Relaxed structures: Hg6SSe2Te3

Shear strain was applied to Hg6SSe2Te3 between [0001] and [1-100]. The strain is the decrease of the right angle between them, in hundredths of a radian. Indices refer to the conventional cell of the ordered crystal (P3m1). Only the atoms relaxed in the strained cells.

Hg6SSe2Te3 (P3m1), +1.8% shear strain between [0001] and [1-100], relaxed in r2SCAN (VASP):
{"group": "Cm", "cell": {"a": 7.774, "b": 4.488, "c": 21.993, "beta": 91.03}, "sites": [["Hg", "2a", 0.0014, 0, 0.4897], ["Hg", "2a", 0.1689, 0.5, 0.8268], ["Hg", "2a", 0.1695, 0.5, 0.3296], ["Hg", "2a", 0.3329, 0, 0.6673], ["Hg", "2a", 0.3339, 0, 0.1829], ["Hg", "2a", 0.4999, 0.5, 0.0057], ["S", "2a", 0.3337, 0, 0.2992], ["Se", "2a", 0.166, 0.5, 0.4518], ["Se", "2a", 0.3334, 0, 0.7887], ["Te", "2a", 0.1645, 0.5, 0.9561], ["Te", "2a", 0.4976, 0.5, 0.6187], ["Te", "2a", 0.4985, 0.5, 0.1336]]}

Hg6SSe2Te3 (P3m1), +1.8% shear strain between [0001] and [1-100], relaxed in PBEsol (VASP):
{"group": "Cm", "cell": {"a": 7.701, "b": 4.446, "c": 21.816, "beta": 91.03}, "sites": [["Hg", "2a", 0.0002, 0, 0.0057], ["Hg", "2a", 0.0012, 0, 0.4897], ["Hg", "2a", 0.1687, 0.5, 0.8269], ["Hg", "2a", 0.1688, 0.5, 0.3293], ["Hg", "2a", 0.3332, 0, 0.6674], ["Hg", "2a", 0.3339, 0, 0.183], ["S", "2a", 0.3334, 0, 0.2993], ["Se", "2a", 0.166, 0.5, 0.4518], ["Se", "2a", 0.3334, 0, 0.7888], ["Te", "2a", 0.1648, 0.5, 0.956], ["Te", "2a", 0.4979, 0.5, 0.6186], ["Te", "2a", 0.4985, 0.5, 0.1334]]}

Hg6SSe2Te3 (P3m1), +3.6% shear strain between [0001] and [1-100], relaxed in r2SCAN (VASP):
{"group": "Cm", "cell": {"a": 7.775, "b": 4.488, "c": 21.996, "beta": 92.06}, "sites": [["Hg", "2a", 0.0028, 0, 0.4897], ["Hg", "2a", 0.1709, 0.5, 0.8268], ["Hg", "2a", 0.1723, 0.5, 0.3296], ["Hg", "2a", 0.3325, 0, 0.6673], ["Hg", "2a", 0.3347, 0, 0.1829], ["Hg", "2a", 0.4999, 0.5, 0.0057], ["S", "2a", 0.334, 0, 0.2993], ["Se", "2a", 0.1653, 0.5, 0.4518], ["Se", "2a", 0.3332, 0, 0.7887], ["Te", "2a", 0.1623, 0.5, 0.956], ["Te", "2a", 0.4952, 0.5, 0.6187], ["Te", "2a", 0.4971, 0.5, 0.1336]]}

Hg6SSe2Te3 (P3m1), +3.6% shear strain between [0001] and [1-100], relaxed in PBEsol (VASP):
{"group": "Cm", "cell": {"a": 7.701, "b": 4.446, "c": 21.819, "beta": 92.06}, "sites": [["Hg", "2a", 0.0001, 0, 0.0057], ["Hg", "2a", 0.0026, 0, 0.4897], ["Hg", "2a", 0.1709, 0.5, 0.8269], ["Hg", "2a", 0.1716, 0.5, 0.3294], ["Hg", "2a", 0.3327, 0, 0.6674], ["Hg", "2a", 0.3347, 0, 0.183], ["S", "2a", 0.3338, 0, 0.2993], ["Se", "2a", 0.1653, 0.5, 0.4518], ["Se", "2a", 0.3334, 0, 0.7888], ["Te", "2a", 0.1625, 0.5, 0.956], ["Te", "2a", 0.4953, 0.5, 0.6186], ["Te", "2a", 0.497, 0.5, 0.1334]]}

Hg6SSe2Te3 (P3m1), +5.4% shear strain between [0001] and [1-100], relaxed in r2SCAN (VASP) (doubtful: two programs disagree under PBEsol):
{"group": "Cm", "cell": {"a": 7.776, "b": 4.488, "c": 22.0, "beta": 93.09}, "sites": [["Hg", "2a", 0.0042, 0, 0.4897], ["Hg", "2a", 0.1728, 0.5, 0.8269], ["Hg", "2a", 0.1746, 0.5, 0.3296], ["Hg", "2a", 0.3324, 0, 0.6673], ["Hg", "2a", 0.3355, 0, 0.1829], ["Hg", "2a", 0.5, 0.5, 0.0057], ["S", "2a", 0.334, 0, 0.2993], ["Se", "2a", 0.1647, 0.5, 0.4517], ["Se", "2a", 0.333, 0, 0.7888], ["Te", "2a", 0.1602, 0.5, 0.956], ["Te", "2a", 0.493, 0.5, 0.6186], ["Te", "2a", 0.4956, 0.5, 0.1336]]}

Hg6SSe2Te3 (P3m1), +5.4% shear strain between [0001] and [1-100], relaxed in PBEsol (VASP) (doubtful: two programs disagree under PBEsol):
{"group": "Cm", "cell": {"a": 7.703, "b": 4.446, "c": 21.823, "beta": 93.09}, "sites": [["Hg", "2a", 0.0004, 0, 0.0057], ["Hg", "2a", 0.004, 0, 0.4897], ["Hg", "2a", 0.1728, 0.5, 0.827], ["Hg", "2a", 0.1736, 0.5, 0.3294], ["Hg", "2a", 0.3326, 0, 0.6674], ["Hg", "2a", 0.3354, 0, 0.183], ["S", "2a", 0.3338, 0, 0.2994], ["Se", "2a", 0.1647, 0.5, 0.4517], ["Se", "2a", 0.3333, 0, 0.7888], ["Te", "2a", 0.1605, 0.5, 0.9559], ["Te", "2a", 0.4931, 0.5, 0.6185], ["Te", "2a", 0.4956, 0.5, 0.1334]]}
